Relaxed structures: ZnGa2Se4

The Zn and Ga atoms of ZnGa2Se4 were arranged in different patterns on the sites that they share. All patterns used one cell of 14 atoms with 6 of these sites, and the atoms and the lattice relaxed.

ZnGa2Se4 (C2), relaxed in PBEsol (GPAW):
{"group": "C2", "cell": {"a": 7.792, "b": 10.892, "c": 5.51, "beta": 135.0}, "sites": [["Ga", "2a", 0, 0, 0], ["Ga", "2b", 0, 0.25, 0.5], ["Se", "4c", 0.2309, 0.8655, 0.497], ["Se", "4c", 0.2339, 0.6345, 0.9649], ["Zn", "2a", 0, 0.5, 0]]}

ZnGa2Se4 (Fmm2), relaxed in PBEsol (GPAW):
{"group": "Fmm2", "cell": {"a": 7.691, "b": 7.692, "c": 11.113}, "sites": [["Ga", "8b", 0.25, 0.25, 0], ["Se", "8c", 0, 0.2296, 0.3658], ["Se", "8d", 0.2295, 0, 0.1342], ["Zn", "4a", 0, 0, 0.75]]}

ZnGa2Se4 (Ama2), relaxed in PBEsol (GPAW):
{"group": "Ama2", "cell": {"a": 7.796, "b": 7.784, "c": 10.927}, "sites": [["Ga", "4a", 0, 0, 0.9939], ["Ga", "4b", 0.25, 0.2363, 0.7496], ["Se", "4b", 0.25, 0.0126, 0.1336], ["Se", "4b", 0.25, 0.4768, 0.1345], ["Se", "8c", 0.0165, 0.2468, 0.366], ["Zn", "4a", 0, 0, 0.5064]]}

ZnGa2Se4 (Aem2), relaxed in PBEsol (GPAW):
{"group": "Aem2", "cell": {"a": 7.792, "b": 7.789, "c": 10.905}, "sites": [["Ga", "4b", 0.5, 0, 0.0052], ["Ga", "4c", 0.2464, 0.25, 0.7502], ["Se", "4c", 0.0165, 0.25, 0.3636], ["Se", "4c", 0.4808, 0.25, 0.3671], ["Se", "8d", 0.2492, 0.0179, 0.1346], ["Zn", "4a", 0, 0, 0.4947]]}
